Relaxed structures: BaInSb

In BaInSb, every Sb atom was replaced by As or Bi. Each began in the structure of BaInSb, and the atoms and the lattice relaxed within its symmetry.

BaInSb (P3m1), relaxed in PBEsol (Quantum ESPRESSO):
{"group": "P3m1", "cell": {"a": 4.777, "c": 5.301}, "sites": [["Ba", "1a", 0, 0, 0.0062], ["In", "1b", "1/3", "2/3", 0.3896], ["Sb", "1c", "2/3", "1/3", 0.6051]]}

BaInSb (P3m1), relaxed in LDA (VASP):
{"group": "P3m1", "cell": {"a": 4.723, "c": 5.211}, "sites": [["Ba", "1a", 0, 0, 0.0089], ["In", "1b", "1/3", "2/3", 0.3871], ["Sb", "1c", "2/3", "1/3", 0.6049]]}

BaInSb (P3m1), relaxed in rSCAN (VASP):
{"group": "P3m1", "cell": {"a": 4.789, "c": 5.542}, "sites": [["Ba", "1a", 0, 0, 0.0015], ["In", "1b", "1/3", "2/3", 0.3911], ["Sb", "1c", "2/3", "1/3", 0.6083]]}

BaInAs (P3m1), relaxed in r2SCAN (VASP):
{"group": "P3m1", "cell": {"a": 4.487, "c": 5.69}, "sites": [["As", "1c", "2/3", "1/3", 0.6223], ["Ba", "1a", 0, 0, 0.9683], ["In", "1b", "1/3", "2/3", 0.4103]]}

BaInAs (P3m1), relaxed in LDA (VASP):
{"group": "P3m1", "cell": {"a": 4.409, "c": 5.457}, "sites": [["As", "1c", "2/3", "1/3", 0.6213], ["Ba", "1a", 0, 0, 0.9726], ["In", "1b", "1/3", "2/3", 0.407]]}

BaInAs (P3m1), relaxed in rSCAN (VASP):
{"group": "P3m1", "cell": {"a": 4.49, "c": 5.694}, "sites": [["As", "1c", "2/3", "1/3", 0.623], ["Ba", "1a", 0, 0, 0.9677], ["In", "1b", "1/3", "2/3", 0.4102]]}

BaInBi (P3m1), relaxed in PBEsol (Quantum ESPRESSO):
{"group": "P3m1", "cell": {"a": 4.9, "c": 5.24}, "sites": [["Ba", "1a", 0, 0, 0.0113], ["Bi", "1c", "2/3", "1/3", 0.6068], ["In", "1b", "1/3", "2/3", 0.3827]]}

BaInBi (P3m1), relaxed in LDA (VASP):
{"group": "P3m1", "cell": {"a": 4.837, "c": 5.153}, "sites": [["Ba", "1a", 0, 0, 0.0134], ["Bi", "1c", "2/3", "1/3", 0.6074], ["In", "1b", "1/3", "2/3", 0.3801]]}

BaInBi (P3m1), relaxed in rSCAN (VASP):
{"group": "P3m1", "cell": {"a": 4.918, "c": 5.483}, "sites": [["Ba", "1a", 0, 0, 0.0075], ["Bi", "1c", "2/3", "1/3", 0.6089], ["In", "1b", "1/3", "2/3", 0.3845]]}

BaInAs (P3m1), held on the lattice of BaInSb, relaxed in r2SCAN (VASP):
{"group": "P3m1", "cell": {"a": 4.785, "c": 5.534}, "sites": [["As", "1c", "2/3", "1/3", 0.6242], ["Ba", "1a", 0, 0, 0.9651], ["In", "1b", "1/3", "2/3", 0.4116]]}

BaInAs (P3m1), held on the lattice of BaInSb, relaxed in PBEsol (Quantum ESPRESSO):
{"group": "P3m1", "cell": {"a": 4.777, "c": 5.3}, "sites": [["As", "1c", "2/3", "1/3", 0.6197], ["Ba", "1a", 0, 0, 0.9713], ["In", "1b", "1/3", "2/3", 0.4099]]}

BaInAs (P3m1), held on the lattice of BaInSb, relaxed in LDA (VASP):
{"group": "P3m1", "cell": {"a": 4.722, "c": 5.212}, "sites": [["As", "1c", "2/3", "1/3", 0.6192], ["Ba", "1a", 0, 0, 0.9744], ["In", "1b", "1/3", "2/3", 0.4073]]}

BaInAs (P3m1), held on the lattice of BaInSb, relaxed in rSCAN (VASP):
{"group": "P3m1", "cell": {"a": 4.79, "c": 5.542}, "sites": [["As", "1c", "2/3", "1/3", 0.625], ["Ba", "1a", 0, 0, 0.9637], ["In", "1b", "1/3", "2/3", 0.4122]]}
